Relaxed structures: TaPd2

In TaPd2, every Pd atom was replaced by Mo or W. Each began in the structure of TaPd2, and the atoms and the lattice relaxed within its symmetry.

TaPd2 (Immm), relaxed in PBEsol (VASP):
{"group": "Immm", "cell": {"a": 2.846, "b": 3.842, "c": 8.376}, "sites": [["Pd", "4i", 0, 0, 0.3346], ["Ta", "2a", 0, 0, 0]]}

TaPd2 (Immm), relaxed in LDA (Quantum ESPRESSO):
{"group": "Immm", "cell": {"a": 2.816, "b": 3.827, "c": 8.307}, "sites": [["Pd", "4i", 0, 0, 0.3345], ["Ta", "2a", 0, 0, 0]]}

TaPd2 (Immm), relaxed in rev-vdW-DF2 (CP2K):
{"group": "Immm", "cell": {"a": 2.879, "b": 3.863, "c": 8.459}, "sites": [["Pd", "4i", 0, 0, 0.3351], ["Ta", "2a", 0, 0, 0]]}

TaMo2 (I4/mmm), relaxed in LDA (Quantum ESPRESSO):
{"group": "I4/mmm", "cell": {"a": 3.146, "c": 9.495}, "sites": [["Mo", "4e", 0, 0, 0.3298], ["Ta", "2a", 0, 0, 0]]}

TaW2 (I4/mmm), relaxed in LDA (Quantum ESPRESSO):
{"group": "I4/mmm", "cell": {"a": 3.163, "c": 9.535}, "sites": [["Ta", "2a", 0, 0, 0], ["W", "4e", 0, 0, 0.3301]]}

TaW2 (I4/mmm), relaxed in r2SCAN+rVV10 (VASP):
{"group": "I4/mmm", "cell": {"a": 3.188, "c": 9.639}, "sites": [["Ta", "2a", 0, 0, 0], ["W", "4e", 0, 0, 0.3289]]}

TaW2 (I4/mmm), relaxed in rev-vdW-DF2 (CP2K):
{"group": "I4/mmm", "cell": {"a": 3.199, "c": 9.655}, "sites": [["Ta", "2a", 0, 0, 0], ["W", "4e", 0, 0, 0.3297]]}
